Relaxed structures: InB2N3

Hydrostatic pressure was applied to InB2N3. The atoms and the lattice relaxed at each pressure.

InB2N3 (P63/m), unstable to distortion according to a learned potential, relaxed in vdW-DF2 (VASP) (doubtful: it relaxed to a cell whose proportions differ from the given one's by over 8%):
{"group": "P6_3/m", "cell": {"a": 4.949, "c": 7.014}, "sites": [["B", "2a", 0, 0, 0.25], ["B", "2d", "1/3", "2/3", 0.75], ["In", "2c", "1/3", "2/3", 0.25], ["N", "6h", 0.0848, 0.3336, 0.75]]}

InB2N3 (P63/m), unstable to distortion according to a learned potential, relaxed in optB88-vdW (SIESTA):
{"group": "P6_3/m", "cell": {"a": 4.949, "c": 6.38}, "sites": [["B", "2a", 0, 0, 0.25], ["B", "2d", "1/3", "2/3", 0.75], ["In", "2c", "1/3", "2/3", 0.25], ["N", "6h", 0.0815, 0.3338, 0.75]]}

InB2N3 (P63/m), at 1 GPa, relaxed in r2SCAN+rVV10 (our DFT code):
{"group": "P6_3/m", "cell": {"a": 4.875, "c": 6.254}, "sites": [["B", "2a", 0, 0, 0.25], ["B", "2d", "1/3", "2/3", 0.75], ["In", "2c", "1/3", "2/3", 0.25], ["N", "6h", 0.0828, 0.3338, 0.75]]}

InB2N3 (P63/m), at 1 GPa, relaxed in rVV10 (our DFT code):
{"group": "P6_3/m", "cell": {"a": 4.919, "c": 6.43}, "sites": [["B", "2a", 0, 0, 0.25], ["B", "2d", "1/3", "2/3", 0.75], ["In", "2c", "1/3", "2/3", 0.25], ["N", "6h", 0.0839, 0.3337, 0.75]]}

InB2N3 (P63/m), at 1 GPa, relaxed in vdW-DF2 (VASP):
{"group": "P6_3/m", "cell": {"a": 4.943, "c": 6.809}, "sites": [["B", "2a", 0, 0, 0.25], ["B", "2d", "1/3", "2/3", 0.75], ["In", "2c", "1/3", "2/3", 0.25], ["N", "6h", 0.085, 0.3336, 0.75]]}

InB2N3 (P63/m), at 1 GPa, relaxed in optB88-vdW (SIESTA):
{"group": "P6_3/m", "cell": {"a": 4.944, "c": 6.262}, "sites": [["B", "2a", 0, 0, 0.25], ["B", "2d", "1/3", "2/3", 0.75], ["In", "2c", "1/3", "2/3", 0.25], ["N", "6h", 0.0817, 0.3339, 0.75]]}

InB2N3 (P63/m), at 2 GPa, relaxed in r2SCAN+rVV10 (our DFT code):
{"group": "P6_3/m", "cell": {"a": 4.87, "c": 6.152}, "sites": [["B", "2a", 0, 0, 0.25], ["B", "2d", "1/3", "2/3", 0.75], ["In", "2c", "1/3", "2/3", 0.25], ["N", "6h", 0.083, 0.3339, 0.75]]}

InB2N3 (P63/m), at 2 GPa, relaxed in rVV10 (our DFT code):
{"group": "P6_3/m", "cell": {"a": 4.913, "c": 6.315}, "sites": [["B", "2a", 0, 0, 0.25], ["B", "2d", "1/3", "2/3", 0.75], ["In", "2c", "1/3", "2/3", 0.25], ["N", "6h", 0.084, 0.3337, 0.75]]}

InB2N3 (P63/m), at 2 GPa, relaxed in vdW-DF2 (VASP):
{"group": "P6_3/m", "cell": {"a": 4.937, "c": 6.652}, "sites": [["B", "2a", 0, 0, 0.25], ["B", "2d", "1/3", "2/3", 0.75], ["In", "2c", "1/3", "2/3", 0.25], ["N", "6h", 0.0851, 0.3337, 0.75]]}

InB2N3 (P63/m), at 2 GPa, relaxed in optB88-vdW (SIESTA):
{"group": "P6_3/m", "cell": {"a": 4.939, "c": 6.176}, "sites": [["B", "2a", 0, 0, 0.25], ["B", "2d", "1/3", "2/3", 0.75], ["In", "2c", "1/3", "2/3", 0.25], ["N", "6h", 0.0818, 0.3339, 0.75]]}

InB2N3 (P63/m), at 3 GPa, relaxed in r2SCAN+rVV10 (our DFT code):
{"group": "P6_3/m", "cell": {"a": 4.866, "c": 6.066}, "sites": [["B", "2a", 0, 0, 0.25], ["B", "2d", "1/3", "2/3", 0.75], ["In", "2c", "1/3", "2/3", 0.25], ["N", "6h", 0.0832, 0.3339, 0.75]]}

InB2N3 (P63/m), at 3 GPa, relaxed in rVV10 (our DFT code):
{"group": "P6_3/m", "cell": {"a": 4.908, "c": 6.218}, "sites": [["B", "2a", 0, 0, 0.25], ["B", "2d", "1/3", "2/3", 0.75], ["In", "2c", "1/3", "2/3", 0.25], ["N", "6h", 0.0841, 0.3338, 0.75]]}

InB2N3 (P63/m), at 3 GPa, relaxed in vdW-DF2 (VASP):
{"group": "P6_3/m", "cell": {"a": 4.932, "c": 6.525}, "sites": [["B", "2a", 0, 0, 0.25], ["B", "2d", "1/3", "2/3", 0.75], ["In", "2c", "1/3", "2/3", 0.25], ["N", "6h", 0.0852, 0.3337, 0.75]]}

InB2N3 (P63/m), at 3 GPa, relaxed in optB88-vdW (SIESTA):
{"group": "P6_3/m", "cell": {"a": 4.934, "c": 6.082}, "sites": [["B", "2a", 0, 0, 0.25], ["B", "2d", "1/3", "2/3", 0.75], ["In", "2c", "1/3", "2/3", 0.25], ["N", "6h", 0.082, 0.334, 0.75]]}
